Relaxed structures: Cs4RuO4

Films of Cs4RuO4 with (100) faces were cut to different thicknesses. Each has the bulk's composition, and bare surfaces. Indices refer to the conventional cell of the ordered crystal (I4/m). The in-plane lattice was held at the bulk's, and all atoms relaxed.

The (100) surface of Cs4RuO4 (I4/m), 4.3 Å film, spin-polarized, not the ground state, relaxed in HSE06:
9
Lattice="8.6548 0 0 0 5.9625 0 0 0 16.6167" pbc="T T F"
Cs 3.438 0 6.408
O 4.84 2.981 6.509
Cs 7.439 2.981 6.598
O 2.515 2.981 7.782
Ru 4.327 2.981 8.308
O 6.14 2.981 8.834
Cs 1.215 2.981 10.019
O 3.815 2.981 10.108
Cs 5.217 0 10.209

The (100) surface of Cs4RuO4 (I4/m), 4.3 Å film, spin-polarized, not the ground state, relaxed in PBEsol:
9
Lattice="8.519 0 0 0 5.8883 0 0 0 16.6167" pbc="T T F"
Cs 3.406 0 6.438
O 4.789 2.944 6.506
Cs 7.373 2.944 6.63
O 2.443 2.944 7.764
Ru 4.26 2.944 8.308
O 6.076 2.944 8.852
Cs 1.146 2.944 9.986
O 3.73 2.944 10.111
Cs 5.113 0 10.179

The (100) surface of Cs4RuO4 (I4/m), 4.3 Å film, spin-polarized, not the ground state, relaxed in r2SCAN:
9
Lattice="8.6301 0 0 0 5.9418 0 0 0 16.6167" pbc="T T F"
Cs 3.451 0 6.403
O 4.856 2.971 6.503
Cs 7.483 2.971 6.626
O 2.494 2.971 7.749
Ru 4.315 2.971 8.308
O 6.137 2.971 8.867
Cs 1.147 2.971 9.99
O 3.774 2.971 10.113
Cs 5.179 0 10.214

The (100) surface of Cs4RuO4 (I4/m), 8.5 Å film, spin-polarized, not the ground state, relaxed in HSE06:
18
Lattice="8.6548 0 0 0 5.9625 0 0 0 20.8762" pbc="T T F"
Cs 3.439 0 6.472
O 4.933 2.981 6.457
Cs 7.495 2.981 6.451
O 2.608 2.981 7.688
Ru 4.372 2.981 8.244
O 6.233 2.981 8.769
Cs 6.845 0 9.318
Cs 1.083 2.981 9.959
O 3.869 2.981 10.048
O 0.458 0 10.828
Cs 3.244 0 10.918
Cs 6.137 2.981 11.558
O 6.749 0 12.107
Ru 8.61 0 12.632
O 1.719 0 13.188
Cs 5.487 0 14.425
O 8.049 0 14.419
Cs 0.888 2.981 14.404

The (100) surface of Cs4RuO4 (I4/m), 8.5 Å film, spin-polarized, not the ground state, relaxed in PBEsol:
18
Lattice="8.519 0 0 0 5.8883 0 0 0 20.8762" pbc="T T F"
O 4.885 2.944 6.506
Cs 7.442 2.944 6.534
Cs 3.398 0 6.568
O 2.542 2.944 7.738
Ru 4.32 2.944 8.298
O 6.181 2.944 8.83
Cs 6.712 0 9.302
Cs 1.05 2.944 10.003
O 3.805 2.944 10.109
O 0.454 0 10.767
Cs 3.209 0 10.874
Cs 6.067 2.944 11.575
O 6.597 0 12.046
Ru 8.459 0 12.579
O 1.717 0 13.138
Cs 5.337 0 14.342
Cs 0.861 2.944 14.308
O 7.894 0 14.37

The (100) surface of Cs4RuO4 (I4/m), 8.5 Å film, spin-polarized, not the ground state, relaxed in r2SCAN:
18
Lattice="8.6301 0 0 0 5.9418 0 0 0 20.8762" pbc="T T F"
Cs 3.433 0 6.506
O 4.952 2.971 6.477
Cs 7.551 2.971 6.503
O 2.595 2.971 7.701
Ru 4.375 2.971 8.273
O 6.243 2.971 8.816
Cs 6.815 0 9.271
Cs 1.05 2.971 9.997
O 3.853 2.971 10.087
O 0.462 0 10.79
Cs 3.266 0 10.879
Cs 6.131 2.971 11.605
O 6.703 0 12.061
Ru 8.57 0 12.603
O 1.72 0 13.176
Cs 5.394 0 14.373
O 7.993 0 14.399
Cs 0.882 2.971 14.371

The (100) surface of Cs4RuO4 (I4/m), 12.8 Å film, spin-polarized, not the ground state, relaxed in HSE06:
27
Lattice="8.6548 0 0 0 5.9625 0 0 0 25.1358" pbc="T T F"
Cs 3.471 0 6.419
O 4.938 2.981 6.425
Cs 7.484 2.981 6.396
O 2.627 2.981 7.649
Ru 4.388 2.981 8.221
O 6.242 2.981 8.732
Cs 6.925 0 9.269
Cs 1.043 2.981 9.854
O 3.867 2.981 10.023
O 0.544 0 10.771
Cs 3.3 0 10.752
Cs 6.166 2.981 11.588
O 6.848 0 12.019
Ru 0 0 12.568
O 1.807 0 13.116
Cs 2.488 2.981 13.548
Cs 5.355 0 14.383
O 8.111 0 14.365
O 4.787 2.981 15.113
Cs 7.612 2.981 15.282
Cs 1.73 0 15.867
O 2.413 2.981 16.404
Ru 4.267 2.981 16.915
O 6.028 2.981 17.487
Cs 5.184 0 18.717
Cs 1.17 2.981 18.74
O 3.717 2.981 18.711

The (100) surface of Cs4RuO4 (I4/m), 12.8 Å film, spin-polarized, not the ground state, relaxed in PBEsol:
27
Lattice="8.519 0 0 0 5.8883 0 0 0 25.1358" pbc="T T F"
O 4.883 2.944 6.532
Cs 7.423 2.944 6.54
Cs 3.424 0 6.568
O 2.552 2.944 7.748
Ru 4.324 2.944 8.33
O 6.177 2.944 8.855
Cs 6.788 0 9.313
Cs 0.986 2.944 9.934
O 3.783 2.944 10.138
O 0.541 0 10.762
Cs 3.27 0 10.762
Cs 6.068 2.944 11.675
O 6.703 0 12.022
Ru 0 0 12.568
O 1.816 0 13.114
Cs 2.451 2.944 13.461
Cs 5.249 0 14.373
O 7.978 0 14.374
O 4.736 2.944 14.998
Cs 7.533 2.944 15.202
Cs 1.731 0 15.823
O 2.342 2.944 16.28
Ru 4.195 2.944 16.805
O 5.967 2.944 17.388
Cs 5.095 0 18.568
Cs 1.096 2.944 18.596
O 3.636 2.944 18.604

The (100) surface of Cs4RuO4 (I4/m), 12.8 Å film, spin-polarized, not the ground state, relaxed in r2SCAN:
27
Lattice="8.6301 0 0 0 5.9418 0 0 0 25.1358" pbc="T T F"
Cs 3.449 0 6.48
O 4.943 2.971 6.471
Cs 7.519 2.971 6.468
O 2.601 2.971 7.682
Ru 4.377 2.971 8.276
O 6.236 2.971 8.808
Cs 6.888 0 9.259
Cs 0.982 2.971 9.894
O 3.83 2.971 10.086
Cs 3.326 0 10.744
O 0.55 0 10.759
Cs 6.133 2.971 11.676
O 6.809 0 12.014
Ru 0 0 12.568
O 1.821 0 13.122
Cs 2.497 2.971 13.459
Cs 5.304 0 14.391
O 8.08 0 14.376
O 4.8 2.971 15.049
Cs 7.648 2.971 15.242
Cs 1.742 0 15.877
O 2.394 2.971 16.328
Ru 4.253 2.971 16.859
O 6.03 2.971 17.453
Cs 5.181 0 18.656
Cs 1.111 2.971 18.668
O 3.687 2.971 18.664

The (100) surface of Cs4RuO4 (I4/m), 17.0 Å film, spin-polarized, not the ground state, relaxed in HSE06:
36
Lattice="8.6548 0 0 0 5.9625 0 0 0 29.3953" pbc="T T F"
Cs 7.481 2.981 6.345
Cs 3.469 0 6.373
O 4.932 2.981 6.376
O 2.623 2.981 7.606
Ru 4.386 2.981 8.172
O 6.241 2.981 8.679
Cs 6.941 0 9.227
Cs 1.047 2.981 9.82
O 3.87 2.981 9.976
O 0.553 0 10.738
Cs 3.295 0 10.698
Cs 6.176 2.981 11.521
O 6.863 0 11.973
Ru 0.013 0 12.54
O 1.814 0 13.082
Cs 2.564 2.981 13.501
Cs 5.308 0 14.268
O 8.105 0 14.334
O 4.877 2.981 15.062
Cs 7.675 2.981 15.128
Cs 1.763 0 15.894
O 2.513 2.981 16.313
Ru 4.314 2.981 16.855
O 6.12 2.981 17.423
Cs 6.806 0 17.874
Cs 1.033 2.981 18.697
O 3.774 2.981 18.657
O 0.457 0 19.419
Cs 3.28 0 19.576
Cs 6.041 2.981 20.168
O 6.741 0 20.716
Ru 8.596 0 21.223
O 1.704 0 21.789
O 8.05 0 23.02
Cs 0.859 2.981 23.022
Cs 5.502 0 23.05

The (100) surface of Cs4RuO4 (I4/m), 17.0 Å film, spin-polarized, not the ground state, relaxed in PBEsol:
36
Lattice="8.519 0 0 0 5.8883 0 0 0 29.3953" pbc="T T F"
O 4.896 2.944 6.534
Cs 7.438 2.944 6.541
Cs 3.438 0 6.571
O 2.566 2.944 7.756
Ru 4.34 2.944 8.333
O 6.194 2.944 8.855
Cs 6.816 0 9.319
Cs 1.006 2.944 9.949
O 3.803 2.944 10.144
O 0.558 0 10.787
Cs 3.272 0 10.769
Cs 6.093 2.944 11.66
O 6.719 0 12.02
Ru 0.012 0 12.595
O 1.82 0 13.143
Cs 2.519 2.944 13.474
Cs 5.174 0 14.283
O 7.957 0 14.395
O 4.821 2.944 15
Cs 7.604 2.944 15.112
Cs 1.74 0 15.921
O 2.44 2.944 16.252
Ru 4.248 2.944 16.8
O 6.06 2.944 17.375
Cs 6.686 0 17.736
Cs 0.988 2.944 18.627
O 3.702 2.944 18.608
O 0.457 0 19.252
Cs 3.253 0 19.446
Cs 5.963 2.944 20.076
O 6.585 0 20.541
Ru 8.439 0 21.062
O 1.693 0 21.639
Cs 0.821 2.944 22.824
Cs 5.34 0 22.854
O 7.883 0 22.861

The (100) surface of Cs4RuO4 (I4/m), 17.0 Å film, spin-polarized, not the ground state, relaxed in r2SCAN:
36
Lattice="8.6301 0 0 0 5.9418 0 0 0 29.3953" pbc="T T F"
O 4.938 2.971 6.446
Cs 7.518 2.971 6.442
Cs 3.449 0 6.455
O 2.598 2.971 7.665
Ru 4.377 2.971 8.252
O 6.237 2.971 8.779
Cs 6.902 0 9.241
Cs 0.988 2.971 9.884
O 3.835 2.971 10.065
Cs 3.313 0 10.715
O 0.555 0 10.756
Cs 6.146 2.971 11.635
O 6.818 0 11.988
Ru 0.004 0 12.569
O 1.817 0 13.122
Cs 2.561 2.971 13.446
Cs 5.225 0 14.271
O 8.056 0 14.372
O 4.889 2.971 15.023
Cs 7.72 2.971 15.124
Cs 1.754 0 15.949
O 2.498 2.971 16.274
Ru 4.311 2.971 16.827
O 6.127 2.971 17.408
Cs 6.799 0 17.761
O 3.76 2.971 18.639
Cs 1.002 2.971 18.68
O 0.48 0 19.33
Cs 3.328 0 19.512
Cs 6.044 2.971 20.154
O 6.708 0 20.616
Ru 8.569 0 21.143
O 1.717 0 21.731
O 8.007 0 22.949
Cs 0.866 2.971 22.94
Cs 5.427 0 22.954
